Crystal record: Gd2Pd2Sn (P4/mbm)

The starting structure is that of Ce2Pd2Sn (P4/mbm), with Ce replaced by Gd.

VASP relaxed the atoms and the lattice in PBE+U, with PBE PAW potentials (Pd, Sn_d, Gd), a 520 eV cutoff, Gaussian smearing of 0.1 eV, U = 6 eV on Gd f and 4×4×7 k-points along the computed cell's own vectors. The spins are collinear and spin–orbit coupling is left out, so no moment has an orbital part. An atom's moment is the part within a sphere round it, so the atoms' moments needn't add up to the cell's. In a test, a search of spin orders like the one below ended with antiparallel spins for three in four known antiferromagnets, and with parallel ones for seven in eight ferromagnets.

Computing times, on virtual CPUs of a shared server
Method | k-points | Work | Runs | Total CPU time
PBE+U (VASP) | 4×4×7 | 1 cell of 10 atoms, relaxed | 7 | 41 h
A total includes any relaxation, mostly from another method's geometry, and further runs for band edges, spin states, other properties or references, whose cells and meshes can differ.

The PBE+U formation energy is against the pure elements, each relaxed by the same method, and has no fitted corrections. In a test on known compounds, such values lay typically 0.05 eV per atom from measured enthalpies, and over 0.18 in one case of ten. It doesn't show whether the crystal is stable against other compounds.

Property | Method and value
Net spin moment of the 10-atom cell | PBE+U gives 29.22 μB
Formation energy | PBE+U gives −0.871 eV/atom
Volume | PBE+U gives 22.94 Å³ per atom

In PBE+U the state given has parallel spins, and no gap or one of under 0.1 eV. Its spins started with sizes of 7 μB on Gd. The crystal was first relaxed from a start with parallel spins, and two other patterns of signs were then tried at that geometry. The first state is the one given. The nearest other had antiparallel spins that cancel, and lay 2 meV per atom of Gd above it. So small a difference leaves the true order open. The relaxation kept the symmetry of the atoms and their starting spins. Any distortions of under 0.02 Å were then averaged out.

The crystal is tetragonal, P4/mbm (No. 127), with a = 7.817 Å, c = 3.755 Å. These and the sites are of the conventional cell, and the computed one has 10 atoms.

Element | Site | Position | Spin moment in PBE+U (μB)
Pd | 4g | 0.1271, 0.3729, 0 | 0.00
Sn | 2a | 0, 0, 0 | −0.01
Gd | 4h | 0.3269, 0.1731, 1/2 | 6.94